Computed properties of CoPtCl6 (R-3)

This crystal was derived from CoPtF6 (R-3) by replacing F by Cl.

Our DFT code relaxed the cell in r2SCAN, with our DFT code's soft PAW datasets, plane waves to 500 eV, Gaussian smearing of 0.1 eV. A copy was also relaxed with the hybrid HSE06 (our DFT code) and PBEsol (our DFT code).

Computing times, on virtual CPUs of a shared AMD EPYC server
Method | k-points | One run
r2SCAN (our DFT code) | 5×5×5 | 94 s on 1 CPU
r2SCAN (VASP) | 5×5×5 | not given
PBEsol (our DFT code) | 5×5×5 | 47 s on 1 CPU
revTPSS (VASP) | 5×5×5 | not given
mTASK (VASP) | 5×5×5 | not given
HSE06 (our DFT code) | 5×5×5 | 1.7 min on 4 CPUs
One run is the wall time to compute the 8-atom cell from scratch, at fixed geometry with those k-points, plus any analysis of its bands, orbitals and charges, which differs between methods.

Spin-orbit coupling is left out of the properties listed below, though the crystal holds Pt. Bulk CoPtCl6 was computed with parallel spins. At its relaxed geometry under PBEsol, the lower of two antiparallel starts ends within 15 meV per magnetic atom, so the true order is left open.

The crystal is trigonal, R-3 (No. 148, hexagonal axes), with a = 5.984 Å, c = 16.200 Å. Its sites are Cl 18f (0.0076, 0.3465, 0.2494); Co 3a (0, 0, 0); Pt 3b (0, 0, 1/2). Co has 6 Cl at 2.42 Å; Pt has 6 Cl at 2.35 Å.

Band gap (eV): r2SCAN gives 1.30, HSE06 gives 2.66, PBEsol gives 0.11
Formation energy (eV/atom): r2SCAN gives −0.714, HSE06 gives −0.727, PBEsol gives −0.512
Spin moment per atom (μB): r2SCAN gives 0.38, HSE06 gives 0.38, PBEsol gives 0.38
Volume per atom (Å³): r2SCAN gives 20.93, HSE06 gives 21.42, PBEsol gives 19.91
Bulk modulus (GPa): r2SCAN gives 42, HSE06 gives 37, PBEsol gives 41
Harmonic-mean hole mass (m_e): r2SCAN gives 2.23, HSE06 gives 2.10

In r2SCAN the valence edge is mainly Cl p and Co d; the conduction edge is mainly Co d, Cl p and Pt d. PBEsol+DMFT in the program w2dynamics has no result, as its Monte Carlo chains stayed in different states.

At 0 K, PBEsol finds no imaginary vibration at the zone centre.